Crystal record: Ag3W (Fm-3m)

This crystal was derived from Ti (Im-3m) by replacing Ti by W, then replacing 75% of the W by Ag in an ordered pattern.

PBEsol: plane-wave DFT (VASP), gave the structure
SevenNet-0: machine-learned potential, relaxed for itself
revPBE: plane-wave DFT (GPAW), relaxed for itself

Computing times, on virtual CPUs of a shared server
Method | k-points | One run
PBEsol (VASP) | 10×10×10 | not given
revPBE (GPAW) | 10×10×10 | 51 s on 2 CPUs
r2SCAN (GPAW) | 10×10×10 | 2 min on 2 CPUs
SevenNet-0 | n/a | under 1 s on 1 CPU
One run is the wall time to compute the 4-atom cell from scratch, at fixed geometry with those k-points, plus any analysis of its bands, orbitals and charges, which differs between methods.

A machine-learned potential finds that this structure, once disturbed, distorts and gains at least 22 meV per atom. The density of states is a broadened average over interpolated bands, and can be 20% or more from the value at the Fermi level itself. The orbitals' densities at the program's own Fermi level add up to more than the PBEsol density of states. Two such values in three are over 10% too low, and some by half. PBEsol: This metal's shear constants change too much with the k-mesh or smearing to give.

The crystal is cubic (Fm-3m). Its primitive cell in fractional coordinates:
a, b, c = 4.513, 4.513, 4.513 Å; α, β, γ = 60°, 120°, 120°
Ag 0 0 0
Ag 0.25 0.75 0.75
Ag 0.75 0.25 0.25
W 0.5 0.5 0.5

Method | Formation energy (eV/atom) | Volume per atom (Å³) | Density of states within 0.4 eV of E_F (states/eV per atom)
PBEsol | 0.826 | 16.25 | 0.82
SevenNet-0 | 0.818 | 17.28 | n/a
revPBE | 0.873 | 17.37 | 0.90

It has no band gap in PBEsol, and the states at the Fermi level are mainly W d.

At 0 K, SevenNet-0 finds it unstable against strain. In PBEsol it is unstable against its elements.